Cu2FeNiO4 (P2/c)

The starting structure is that of Li2VCrO4 (P2/c), with Cr replaced by Ni, V replaced by Fe, and Li replaced by Cu.

VASP relaxed the atoms and the lattice in PBE+U, with PBE PAW potentials (O, Fe_pv, Ni_pv, Cu), a 520 eV cutoff, Gaussian smearing of 0.05 eV, U = 5.3 eV on Fe d, U = 6.2 eV on Ni d and 4×4×5 k-points along the computed cell's own vectors. r2SCAN was run once at that geometry, with no U, from the same starting spins. The spins are collinear and spin–orbit coupling is left out, so no moment has an orbital part. An atom's moment is the part within a sphere round it, so the atoms' moments needn't add up to the cell's. In a test, such moments on V to Ni lay typically 0.2 to 0.4 μB from measured ordered moments. In a test, a search of spin orders like the one below ended with antiparallel spins for three in four known antiferromagnets, and with parallel ones for seven in eight ferromagnets.

Computing times, on virtual CPUs of a shared server
Method | k-points | Work | Runs | Total CPU time
PBE+U (VASP) | 4×4×5 | 1 cell of 16 atoms, relaxed | 10 | 4.2 h
r2SCAN (VASP) | 4×4×5 | 1 cell of 16 atoms, fixed geometry | 1 | 56 min
A total includes any relaxation, mostly from another method's geometry, and further runs for band edges, spin states, other properties or references, whose cells and meshes can differ.

The atoms moved far, or the cell changed much in shape, as it relaxed. So its bonds may not be those of the starting structure. In a metal, r2SCAN tends to overstate moments. The PBE+U formation energy is against the pure elements, each relaxed by the same method but with no U on Fe or Ni. It includes the fitted corrections of Wang et al. (2021) that the Materials Project uses: −0.687 eV for each O, −2.256 eV for each Fe and −2.541 eV for each Ni. In a test on known compounds, such values lay typically 0.05 eV per atom from measured enthalpies, and over 0.18 in one case of ten. It doesn't show whether the crystal is stable against other compounds.

Net spin moment of the 16-atom cell: PBE+U gives 12.00 μB, r2SCAN gives 12.00 μB
Formation energy: PBE+U gives −1.174 eV/atom
Volume: PBE+U gives 11.50 Å³ per atom

In PBE+U the state given has parallel spins, and no gap or one of under 0.1 eV. Its spins started with sizes of 5 μB on Fe, 1 μB on Ni and 1 μB on Cu. The crystal was first relaxed from a start with parallel spins, and two other patterns of signs were then tried at that geometry. The first state is the one given. The nearest other had antiparallel spins that don't cancel, with a net moment of 7.46 μB for this cell, and lay 48 meV per atom of Fe or Ni above it. An order that wasn't tried may lie lower. The relaxation kept the symmetry of the atoms and their starting spins. Any distortions of under 0.02 Å were then averaged out.

The crystal is monoclinic, P2/c (No. 13), with a = 5.995 Å, b = 6.089 Å, c = 5.271 Å, β = 107.1°. These and the sites are of the conventional cell, and the computed one has 16 atoms.

Element | Site | Position | Spin moment in PBE+U (μB) | Spin moment in r2SCAN (μB)
O | 4g | 0.3173, 0.1195, 0.3584 | 0.10 | 0.17
O | 4g | 0.3157, 0.6284, 0.3526 | 0.04 | 0.11
Fe | 2f | 1/2, 0.1295, 3/4 | 4.25 | 4.02
Ni | 2f | 1/2, 0.3753, 1/4 | 1.71 | 1.46
Cu | 2e | 0, 0.1184, 1/4 | −0.16 | −0.09
Cu | 2e | 0, 0.6295, 1/4 | −0.20 | −0.12